Monoclinic CrSb3Se4S4 from first principles

This crystal was built from CrSb3S8 (R-3m) by replacing 50% of the S by Se in an ordered pattern.

Method
r2SCAN+rVV10: meta-GGA DFT (VASP), gave the structure
rev-vdW-DF2: plane-wave DFT (VASP), relaxed for itself

Computing times, on virtual CPUs of a shared Intel Xeon server
Method | k-points | One run
r2SCAN+rVV10 (VASP) | 5×5×5 | not given
rev-vdW-DF2 (VASP) | 5×5×5 | not given
mBEEF (VASP) | 5×5×5 | not given
revTPSS (VASP) | 5×5×5 | not given
r2SCAN+rVV10+SOC (VASP) | 5×5×5 | not given
HSE06 (VASP) | 3×3×3 | not given
PBEsol+DMFT (w2dynamics) | 6×6×6 | 18 min on 8 CPUs
One run is the wall time to compute the 12-atom cell from scratch, at fixed geometry with those k-points, plus any analysis of its bands, orbitals and charges, which differs between methods. DMFT's k-points and times are for primitive cells, which can have fewer atoms, and one run covers its bands and all the iterations of its loop.

r2SCAN+rVV10 tends to overstate a metal's moments. The formation energy's elemental references include the S8 molecule. The density of states is a broadened average over interpolated bands, and can be 20% or more from the value at the Fermi level itself. The spins were started parallel, and another order may lie lower. The k-mesh alone can make changes of about 3% in the density of states, so its trend here is hardly resolved.

Properties
Formation energy (eV/atom): r2SCAN+rVV10 gives −0.393, rev-vdW-DF2 gives −0.322
Spin moment per atom (μB): r2SCAN+rVV10 gives 0.18, rev-vdW-DF2 gives 0.14
Volume per atom (Å³): r2SCAN+rVV10 gives 23.87, rev-vdW-DF2 gives 23.93
Density of states within 0.4 eV of E_F (states/eV per atom): r2SCAN+rVV10 gives 0.28, rev-vdW-DF2 gives 0.32

It has no band gap in r2SCAN+rVV10, and the states at the Fermi level are mainly Se p, S p and Sb s. Dynamical mean-field theory (PBEsol+DMFT in w2dynamics; U = 4.5 eV and J = 0.7 eV on Cr d; a static U of 3 eV on S p and 2 eV on Sb p and 3 eV on Se p) describes the paramagnet at 600 K. Such results depend on U and J, and some true Mott insulators stay metals. The paramagnet is a bad metal, in which d electrons of Cr scatter too strongly to form quasiparticles, so it has no mass enhancement. It has unscreened d moments of up to 2.6 μB.

Structure
Monoclinic, C2/m (No. 12), with a = 12.782 Å, b = 7.376 Å, c = 7.467 Å, β = 125.6°
Se 4i (0.2365, 0, 0.755), 4i (0.2452, 0, 0.231)
S 8j (0.0012, 0.233, 0.229)
Cr 2a (0, 0, 0)
Sb 4f (1/4, 1/4, 1/2), 2b (0, 1/2, 0)